Relaxed structures: PaO2

Films of PaO2 with (110) faces were cut to different thicknesses. Each has the bulk's composition, and bare surfaces. The in-plane lattice was held at the bulk's, and all atoms relaxed.

The (110) surface of PaO2 (Fm-3m), 3.8 Å film, relaxed in r2SCAN:
6
Lattice="3.8448 0 0 0 5.4373 0 0 0 14.9064" pbc="T T F"
O 0 1.411 6.498
O 0 4.026 6.498
Pa 1.922 2.719 6.81
Pa 0 0 8.096
O 1.922 1.307 8.408
O 1.922 4.13 8.408

The (110) surface of PaO2 (Fm-3m), 3.8 Å film, relaxed in PBEsol:
6
Lattice="3.8127 0 0 0 5.392 0 0 0 14.9064" pbc="T T F"
O 0 1.401 6.498
O 0 3.991 6.498
Pa 1.906 2.696 6.812
Pa 0 0 8.094
O 1.906 1.295 8.409
O 1.906 4.097 8.409

The (110) surface of PaO2 (Fm-3m), 5.7 Å film, relaxed in r2SCAN:
9
Lattice="3.8448 0 0 0 5.4373 0 0 0 16.8128" pbc="T T F"
O 0 1.426 6.543
O 0 4.012 6.543
Pa 1.922 2.719 6.663
Pa 0 0 8.406
O 1.922 1.293 8.406
O 1.922 4.144 8.406
Pa 1.922 2.719 10.15
O 0 1.426 10.27
O 0 4.012 10.27

The (110) surface of PaO2 (Fm-3m), 5.7 Å film, relaxed in PBEsol:
9
Lattice="3.8127 0 0 0 5.392 0 0 0 16.8128" pbc="T T F"
O 0 1.411 6.534
O 0 3.981 6.534
Pa 1.906 2.696 6.677
Pa 0 0 8.406
O 1.906 1.284 8.406
O 1.906 4.108 8.406
Pa 1.906 2.696 10.136
O 0 1.411 10.279
O 0 3.981 10.279

The (110) surface of PaO2 (Fm-3m), 7.6 Å film, relaxed in r2SCAN:
12
Lattice="3.8448 0 0 0 5.4373 0 0 0 18.7193" pbc="T T F"
O 0 1.417 6.509
O 0 4.02 6.509
Pa 1.922 2.719 6.677
Pa 0 0 8.28
O 1.922 1.357 8.394
O 1.922 4.08 8.394
O 0 1.362 10.325
O 0 4.076 10.325
Pa 1.922 2.719 10.439
Pa 0 0 12.042
O 1.922 1.302 12.211
O 1.922 4.136 12.211

The (110) surface of PaO2 (Fm-3m), 7.6 Å film, relaxed in PBEsol:
12
Lattice="3.8127 0 0 0 5.392 0 0 0 18.7193" pbc="T T F"
O 0 1.404 6.52
O 0 3.988 6.52
Pa 1.906 2.696 6.7
Pa 0 0 8.302
O 1.906 1.34 8.399
O 1.906 4.052 8.399
O 0 1.356 10.32
O 0 4.036 10.32
Pa 1.906 2.696 10.417
Pa 0 0 12.019
O 1.906 1.292 12.199
O 1.906 4.1 12.199
